Pb8Se3Te4S (Pm)

Pb8Se3Te4S was modelled from Pb8Se3Te5 (P2/m; itself made from PbTe by substitution) by replacing 20% of the Te by S in an ordered pattern.

r2SCAN: meta-GGA DFT (VASP), gave the structure
HSE06: hybrid DFT (VASP), at the r2SCAN geometry
PBEsol: plane-wave DFT (VASP), relaxed for itself

Computing times, on virtual CPUs of a shared AMD EPYC server
Method | k-points | One run
r2SCAN (VASP) | 3×4×3 | 3.6 min on 8 CPUs
PBEsol (VASP) | 3×4×3 | 2.7 min on 4 CPUs
HSE06 (VASP) | 2×2×2 | 6.1 min on 16 CPUs
One run is the wall time to compute the 16-atom cell from scratch, at fixed geometry with those k-points, plus any analysis of its bands, orbitals and charges, which differs between methods.

Spin-orbit coupling is left out of the properties listed below, though the crystal holds Pb and Te. The formation energy's elemental references include the S8 molecule. Optical values are for the mean permittivity over polarisations, from direct transitions, broadened by 0.1 eV or more, and lack excitons, local fields and phonons. They have a k-mesh of their own (4×6×4), which can leave them a few per cent off. For HSE06 they come from the transitions of r2SCAN, all moved by the difference between the direct gaps, which can jump by a few tenths of an eV where that gap changes its k-point or its bands. The onset of absorption is not the band gap. In tests on known crystals, it was typically 23% too low in PBEsol and 8% too low in r2SCAN, but 9% too high with the hybrid HSE06.

The crystal is monoclinic (Pm). Its primitive cell in extended XYZ format, in Å:
16
Lattice="8.938 0 0.0128 0 6.3718 0 -4.4563 0 9.0333" pbc="T T T"
Se 4.516 0 6.816
Se -0.012 0 2.365
Se -2.193 3.186 4.597
S -0.026 0 6.902
Te 2.263 3.186 9.028
Te 2.241 3.186 4.603
Te 2.246 3.186 0.157
Te 4.504 0 2.353
Pb -0.081 3.186 6.751
Pb 4.583 3.186 6.728
Pb -2.221 0 8.801
Pb 4.57 3.186 2.339
Pb -2.122 0 4.489
Pb 2.174 0 8.725
Pb -0.078 3.186 2.325
Pb 2.095 0 4.41

Its r2SCAN energy of mixing from Pb8Se3Te5 and Pb8Se3S5 in the P2/m structure is +14 meV/atom.

Property | Method and value
Band gap (eV) | r2SCAN gives 0.76, HSE06 gives 0.94, PBEsol gives 0.20
Formation energy (eV/atom) | r2SCAN gives −0.565, PBEsol gives −0.428
Volume per atom (Å³) | r2SCAN gives 32.18, PBEsol gives 30.70
Onset of strong absorption (10 per μm), in eV | r2SCAN gives 1.56, HSE06 gives 1.71, PBEsol gives 1.15
Reflectance at 589 nm (%) | r2SCAN gives 56.4, HSE06 gives 53.5, PBEsol gives 65.4

In r2SCAN the gap is direct; the valence edge is mainly Te p, Pb s and Se p; the conduction edge is mainly Pb p.